Relaxed structures: BAs

In BAs, one B atom in 27 was replaced by Pd, Sb or Pt. All runs used one cell of 54 atoms, in which the atoms and the lattice relaxed.

BAs (F-43m), relaxed in HSE12s:
{"group": "F-43m", "cell": {"a": 4.765}, "sites": [["As", "4d", 0.25, 0.25, 0.75], ["B", "4a", 0, 0, 0]]}

Pd substituting for B in BAs (F-43m), 1 in 27, spin-polarized, relaxed in r2SCAN:
{"group": "F-43m", "cell": {"a": 14.451}, "sites": [["As", "4d", 0.25, 0.25, 0.75], ["As", "16e", 0.0833, 0.0833, 0.4167], ["As", "16e", 0.0924, 0.0924, 0.0924], ["As", "24g", 0.0833, 0.25, 0.25], ["As", "48h", 0.0831, 0.0831, 0.7501], ["B", "16e", 0.1665, 0.1665, 0.6665], ["B", "16e", 0.1666, 0.1666, 0.3334], ["B", "24f", 0, 0, 0.3334], ["B", "48h", 0.0002, 0.1679, 0.1679], ["Pd", "4a", 0, 0, 0]]}

Pd substituting for B in BAs (F-43m), 1 in 27, spin-polarized, relaxed in PBEsol:
{"group": "F-43m", "cell": {"a": 14.399}, "sites": [["As", "4d", 0.25, 0.25, 0.75], ["As", "16e", 0.0833, 0.0833, 0.4167], ["As", "16e", 0.0926, 0.0926, 0.0926], ["As", "24g", 0.0833, 0.25, 0.25], ["As", "48h", 0.0831, 0.0831, 0.7501], ["B", "16e", 0.1665, 0.1665, 0.6665], ["B", "16e", 0.1666, 0.1666, 0.3334], ["B", "24f", 0, 0, 0.3334], ["B", "48h", 0, 0.1679, 0.8321], ["Pd", "4a", 0, 0, 0]]}

Pd substituting for B in BAs (F-43m), 1 in 27, spin-polarized, relaxed in HSE12s:
{"group": "F-43m", "cell": {"a": 14.392}, "sites": [["As", "4d", 0.25, 0.25, 0.75], ["As", "16e", 0.0833, 0.0833, 0.4167], ["As", "16e", 0.0927, 0.0927, 0.0927], ["As", "24g", 0.0833, 0.25, 0.25], ["As", "48h", 0.0831, 0.0831, 0.7501], ["B", "16e", 0.1665, 0.1665, 0.6665], ["B", "16e", 0.1666, 0.1666, 0.3334], ["B", "24f", 0, 0, 0.3334], ["B", "48h", 0, 0.1679, 0.8321], ["Pd", "4a", 0, 0, 0]]}

Sb substituting for B in BAs (F-43m), 1 in 27, relaxed in r2SCAN:
{"group": "F-43m", "cell": {"a": 14.515}, "sites": [["As", "4d", 0.25, 0.25, 0.75], ["As", "16e", 0.0832, 0.0832, 0.4168], ["As", "16e", 0.0994, 0.0994, 0.0994], ["As", "24g", 0.083, 0.25, 0.25], ["As", "48h", 0.0832, 0.0832, 0.7498], ["B", "16e", 0.1664, 0.1664, 0.3336], ["B", "16e", 0.1667, 0.1667, 0.6667], ["B", "24f", 0, 0, 0.3336], ["B", "48h", 0.0008, 0.1693, 0.8307], ["Sb", "4a", 0, 0, 0]]}

Sb substituting for B in BAs (F-43m), 1 in 27, relaxed in PBEsol:
{"group": "F-43m", "cell": {"a": 14.461}, "sites": [["As", "4d", 0.25, 0.25, 0.75], ["As", "16e", 0.0832, 0.0832, 0.4168], ["As", "16e", 0.0997, 0.0997, 0.0997], ["As", "24g", 0.083, 0.25, 0.25], ["As", "48h", 0.0832, 0.0832, 0.7498], ["B", "16e", 0.1664, 0.1664, 0.3336], ["B", "16e", 0.1667, 0.1667, 0.6667], ["B", "24f", 0, 0, 0.3336], ["B", "48h", 0.0011, 0.1693, 0.8307], ["Sb", "4a", 0, 0, 0]]}

Pt substituting for B in BAs (F-43m), 1 in 27, spin-polarized, relaxed in r2SCAN:
{"group": "F-43m", "cell": {"a": 14.458}, "sites": [["As", "4d", 0.25, 0.25, 0.75], ["As", "16e", 0.0833, 0.0833, 0.4167], ["As", "16e", 0.0926, 0.0926, 0.0926], ["As", "24g", 0.0833, 0.25, 0.25], ["As", "48h", 0.083, 0.083, 0.7501], ["B", "16e", 0.1665, 0.1665, 0.6665], ["B", "16e", 0.1666, 0.1666, 0.3334], ["B", "24f", 0, 0, 0.3334], ["B", "48h", 0.0002, 0.168, 0.168], ["Pt", "4a", 0, 0, 0]]}

Pt substituting for B in BAs (F-43m), 1 in 27, spin-polarized, relaxed in PBEsol:
{"group": "F-43m", "cell": {"a": 14.406}, "sites": [["As", "4d", 0.25, 0.25, 0.75], ["As", "16e", 0.0833, 0.0833, 0.4167], ["As", "16e", 0.0929, 0.0929, 0.0929], ["As", "24g", 0.0833, 0.25, 0.25], ["As", "48h", 0.0831, 0.0831, 0.7501], ["B", "16e", 0.1665, 0.1665, 0.6665], ["B", "16e", 0.1666, 0.1666, 0.3334], ["B", "24f", 0, 0, 0.3334], ["B", "48h", 0, 0.168, 0.832], ["Pt", "4a", 0, 0, 0]]}

Pt substituting for B in BAs (F-43m), 1 in 27, spin-polarized, relaxed in HSE12s:
{"group": "F-43m", "cell": {"a": 14.399}, "sites": [["As", "4d", 0.25, 0.25, 0.75], ["As", "16e", 0.0833, 0.0833, 0.4167], ["As", "16e", 0.0928, 0.0928, 0.0928], ["As", "24g", 0.0833, 0.25, 0.25], ["As", "48h", 0.0831, 0.0831, 0.7501], ["B", "16e", 0.1665, 0.1665, 0.6665], ["B", "16e", 0.1666, 0.1666, 0.3334], ["B", "24f", 0, 0, 0.3334], ["B", "48h", 0, 0.168, 0.832], ["Pt", "4a", 0, 0, 0]]}
